Computed properties of ZnCdS4 (P21/c)

ZnCdS4 was built from ZnO2 (Pa-3) by replacing 50% of the Zn by Cd in an ordered pattern, then replacing O by S.

The geometry is from PBEsol (VASP, 520 eV cutoff) under symmetry constraints. Single-point runs followed with the hybrid HSE06 (VASP). Values from the machine-learned potential SevenNet-l3i5 and r2SCAN (VASP) follow a separate relaxation.

Computing times, on virtual CPUs of a shared Intel Xeon server
Method | k-points | One run
PBEsol (VASP) | 4×4×4 | 3.5 min on 1 CPU
r2SCAN (VASP) | 4×4×4 | 3.1 min on 6 CPUs
SCAN+rVV10 (VASP) | 4×4×4 | 4.3 min on 16 CPUs
HSE06 (VASP) | 2×2×2 | 1.8 min on 6 CPUs
SevenNet-l3i5 | n/a | under 1 s on 1 CPU
One run is the wall time to compute the 12-atom cell from scratch, at fixed geometry with those k-points, plus any analysis of its bands, orbitals and charges, which differs between methods.

The formation energy's elemental references include the S8 molecule.

{"space_group": "P21/c (No. 14)", "abc_angstrom": [6.077, 6.093, 6.087], "angles": [90, 90.86, 90], "sites": [["S", "4e", 0.5825, 0.3924, 0.3967], ["S", "4e", 0.1144, 0.4126, 0.0929], ["Cd", "2a", 0, 0, 0], ["Zn", "2d", 0.5, 0, 0.5]]}

Zn has 6 S at 2.48 to 2.54 Å; Cd has 6 S at 2.64 to 2.69 Å.

At 0 K, PBEsol finds no imaginary vibration at the zone centre.

Property | Method and value
Band gap (eV) | PBEsol gives 1.25, HSE06 gives 2.44, r2SCAN gives 1.74
Formation energy (eV/atom) | PBEsol gives −0.396, SevenNet-l3i5 gives −0.334, r2SCAN gives −0.496
Volume per atom (Å³) | PBEsol gives 18.78, SevenNet-l3i5 gives 19.90, r2SCAN gives 19.35
Mean static permittivity | PBEsol gives 16.7
Bulk modulus (GPa) | PBEsol gives 75, SevenNet-l3i5 gives 57
Harmonic-mean hole mass (m_e) | PBEsol gives 0.44, r2SCAN gives 0.48
Mean electronic permittivity | PBEsol gives 8.67
Shear modulus (GPa) | PBEsol gives 31, SevenNet-l3i5 gives 20
Debye temperature from elasticity (K) | PBEsol gives 331, SevenNet-l3i5 gives 267

In PBEsol the gap is indirect; the valence edge is mainly S p; the conduction edge is mainly S p and S s.